Relaxed structures: LaNiCuAl2

Films of LaNiCuAl2 with (100) faces were cut to different thicknesses. Each has the bulk's composition, and bare surfaces. Indices refer to the conventional cell of the ordered crystal (P4/nmm). The in-plane lattice was held at the bulk's, and all atoms relaxed.

LaNiCuAl2 (P4/nmm), relaxed in PBEsol:
{"group": "P4/nmm", "origin": 2, "cell": {"a": 4.222, "c": 9.948}, "sites": [["Al", "2b", 0.25, 0.75, 0.5], ["Al", "2c", 0.25, 0.25, 0.1295], ["Cu", "2a", 0.25, 0.75, 0], ["La", "2c", 0.25, 0.25, 0.7482], ["Ni", "2c", 0.25, 0.25, 0.3726]]}

The (100) surface of LaNiCuAl2 (P4/nmm), 4.2 Å film, relaxed in r2SCAN:
10
Lattice="4.273 0 0 0 9.9602 0 0 0 15.111" pbc="T T F"
La 0 8.002 6.013
Al 0 1.402 6.512
Cu 2.137 0.152 6.716
Al 2.137 4.284 7.082
Ni 2.137 6.627 7.263
Ni 0 3.333 7.848
Al 0 5.676 8.029
Cu 0 9.809 8.395
Al 2.137 8.558 8.599
La 2.137 1.958 9.098

The (100) surface of LaNiCuAl2 (P4/nmm), 4.2 Å film, relaxed in PBEsol:
10
Lattice="4.2219 0 0 0 9.9479 0 0 0 15.111" pbc="T T F"
La 0 7.954 6.19
Al 0 1.401 6.422
Cu 2.111 0.122 6.723
Al 2.111 4.296 6.894
Ni 2.111 6.573 7.426
Ni 0 3.374 7.685
Al 0 5.652 8.217
Cu 0 9.826 8.388
Al 2.111 8.546 8.689
La 2.111 1.994 8.921

The (100) surface of LaNiCuAl2 (P4/nmm), 6.3 Å film, relaxed in r2SCAN:
15
Lattice="4.273 0 0 0 9.9602 0 0 0 17.2221" pbc="T T F"
Al 0 1.234 6.399
La 0 7.546 6.474
Cu 2.137 0.045 6.677
Ni 0 3.687 6.661
Al 2.137 4.933 6.679
La 2.137 2.449 8.611
Al 0 5.063 8.611
Ni 2.137 6.324 8.611
Al 2.137 8.622 8.611
Cu 0 9.887 8.611
Cu 2.137 0.045 10.545
Al 2.137 4.933 10.543
Ni 0 3.687 10.561
La 0 7.546 10.748
Al 0 1.234 10.823

The (100) surface of LaNiCuAl2 (P4/nmm), 6.3 Å film, relaxed in PBEsol:
15
Lattice="4.2219 0 0 0 9.9479 0 0 0 17.2221" pbc="T T F"
Al 0 1.256 6.418
La 0 7.536 6.512
Cu 2.111 0.042 6.692
Ni 0 3.677 6.675
Al 2.111 4.916 6.666
La 2.111 2.445 8.611
Al 0 5.061 8.611
Ni 2.111 6.31 8.611
Al 2.111 8.603 8.611
Cu 0 9.877 8.611
Cu 2.111 0.042 10.53
Ni 0 3.677 10.547
Al 2.111 4.916 10.557
La 0 7.536 10.71
Al 0 1.256 10.804

The (100) surface of LaNiCuAl2 (P4/nmm), 8.4 Å film, relaxed in r2SCAN:
20
Lattice="4.273 0 0 0 9.9602 0 0 0 19.3331" pbc="T T F"
Al 0 1.363 6.238
Cu 2.137 0.115 6.695
Ni 0 3.785 6.651
Al 2.137 4.975 6.665
La 0 7.542 6.655
Cu 0 0.023 8.292
La 2.137 2.462 8.486
Ni 2.137 6.388 8.57
Al 0 5.021 8.729
Al 2.137 8.814 8.807
Al 0 1.146 10.526
Al 2.137 4.939 10.604
Ni 0 3.572 10.763
La 0 7.498 10.847
Cu 2.137 9.937 11.041
Cu 0 9.845 12.638
La 2.137 2.418 12.678
Al 0 4.985 12.668
Ni 2.137 6.175 12.682
Al 2.137 8.597 13.096

The (100) surface of LaNiCuAl2 (P4/nmm), 8.4 Å film, relaxed in PBEsol:
20
Lattice="4.2219 0 0 0 9.9479 0 0 0 19.3331" pbc="T T F"
Al 0 1.376 6.25
Cu 2.111 0.097 6.721
Ni 0 3.773 6.678
Al 2.111 4.972 6.654
La 0 7.533 6.71
Cu 0 0.027 8.289
La 2.111 2.467 8.472
Ni 2.111 6.387 8.569
Al 0 5.018 8.743
Al 2.111 8.801 8.843
Al 0 1.147 10.49
Al 2.111 4.93 10.59
Ni 0 3.561 10.764
La 0 7.481 10.862
Cu 2.111 9.921 11.044
La 2.111 2.415 12.623
Cu 0 9.851 12.612
Al 0 4.976 12.679
Ni 2.111 6.175 12.655
Al 2.111 8.572 13.083

The (100) surface of LaNiCuAl2 (P4/nmm), 10.6 Å film, relaxed in r2SCAN:
25
Lattice="4.273 0 0 0 9.9602 0 0 0 21.4441" pbc="T T F"
Al 0 1.273 6.331
Ni 0 3.71 6.621
Al 2.137 4.887 6.621
La 0 7.517 6.579
Cu 2.137 0.081 6.665
Ni 2.137 6.294 8.54
Cu 0 9.938 8.516
La 2.137 2.446 8.592
Al 0 4.989 8.673
Al 2.137 8.688 8.668
Cu 2.137 0.022 10.722
Al 0 1.244 10.722
Ni 0 3.677 10.722
Al 2.137 4.962 10.722
La 0 7.484 10.722
Al 0 4.989 12.771
Al 2.137 8.688 12.777
La 2.137 2.446 12.852
Ni 2.137 6.294 12.904
Cu 0 9.938 12.928
Cu 2.137 0.081 14.78
Ni 0 3.71 14.823
Al 2.137 4.887 14.823
La 0 7.517 14.865
Al 0 1.273 15.113

The (100) surface of LaNiCuAl2 (P4/nmm), 10.6 Å film, relaxed in PBEsol:
25
Lattice="4.2219 0 0 0 9.9479 0 0 0 21.4441" pbc="T T F"
Al 0 1.282 6.373
Al 2.111 4.883 6.632
Cu 2.111 0.065 6.727
Ni 0 3.695 6.659
La 0 7.515 6.652
Cu 0 9.928 8.546
La 2.111 2.452 8.594
Ni 2.111 6.287 8.558
Al 0 4.983 8.694
Al 2.111 8.664 8.723
Cu 2.111 0.042 10.722
Al 0 1.263 10.722
Ni 0 3.668 10.722
Al 2.111 4.953 10.722
La 0 7.456 10.722
Al 2.111 8.664 12.721
La 2.111 2.452 12.85
Al 0 4.983 12.75
Ni 2.111 6.287 12.886
Cu 0 9.928 12.898
Cu 2.111 0.065 14.718
Ni 0 3.695 14.785
Al 2.111 4.883 14.812
La 0 7.515 14.792
Al 0 1.282 15.071
